Fe6AlIn3Si6 (P1)

This crystal was derived from Fe3Al2Si3 (P-1) by replacing 75% of the Al by In in an ordered pattern.

HSE06: hybrid DFT (VASP), gave the structure
r2SCAN: meta-GGA DFT (VASP), relaxed for itself
SevenNet-0: machine-learned potential, relaxed for itself

Computing times, on virtual CPUs of a shared AMD EPYC server
Method | k-points | One run
HSE06 (VASP) | 3×2×2 | 7.2 min on 16 CPUs
r2SCAN (VASP) | 7×5×4 | 3.8 min on 8 CPUs
MS2 (VASP) | 7×5×4 | 6 min on 4 CPUs
LMBJ (VASP) | 7×5×4 | 25 min on 4 CPUs
PBE0 (VASP) | 4×3×2 | 16 min on 16 CPUs
SevenNet-0 | n/a | under 1 s on 1 CPU
One run is the wall time to compute the 16-atom cell from scratch, at fixed geometry with those k-points, plus any analysis of its bands, orbitals and charges, which differs between methods. Semilocal runs correct the energies, forces and stresses of HSE06 (VASP) for a coarse k-mesh, and a single run's time leaves them out.

The properties listed below are for a state with no moment on Fe. The HSE06 k-mesh is coarse, which can put its gap about 0.1 eV off.

The crystal is triclinic (P1). Its primitive cell in POSCAR format:
Fe6AlIn3Si6
1.0
4.6559 0.0283 -0.0794
-1.1968 6.4316 -0.0327
-2.1887 -2.061 7.0458
In Al Si Fe
3 1 6 6
Direct
0.0522 0.6424 0.2765
0.9576 0.3634 0.7247
0.5757 0.3231 0.945
0.4129 0.6909 0.0501
0.1626 0.9702 0.8906
0.8284 0.0219 0.1117
0.2807 0.0456 0.5304
0.723 0.951 0.468
0.469 0.6012 0.6475
0.532 0.3988 0.3534
0.0455 0.2803 0.4095
0.9573 0.7155 0.591
0.1371 0.3073 0.0657
0.8625 0.6968 0.942
0.3752 0.0284 0.235
0.6282 0.963 0.759

At 0 K, SevenNet-0 finds no imaginary vibration in a supercell of 64 atoms. In HSE06 it is unstable against its elements.

Property | HSE06 | r2SCAN | SevenNet-0
Band gap (eV) | 0.87 | 0.29 | n/a
Formation energy (eV/atom) | 0.261 | 0.001 | −0.275
Volume per atom (Å³) | 13.10 | 13.35 | 13.56
Bulk modulus (GPa) | n/a | n/a | 151

In HSE06 the gap is indirect. PBE0 typically makes a semiconductor's gap 0.5 eV too wide. The hybrid PBE0 in the program VASP disagrees on the band gap, giving 1.52 eV.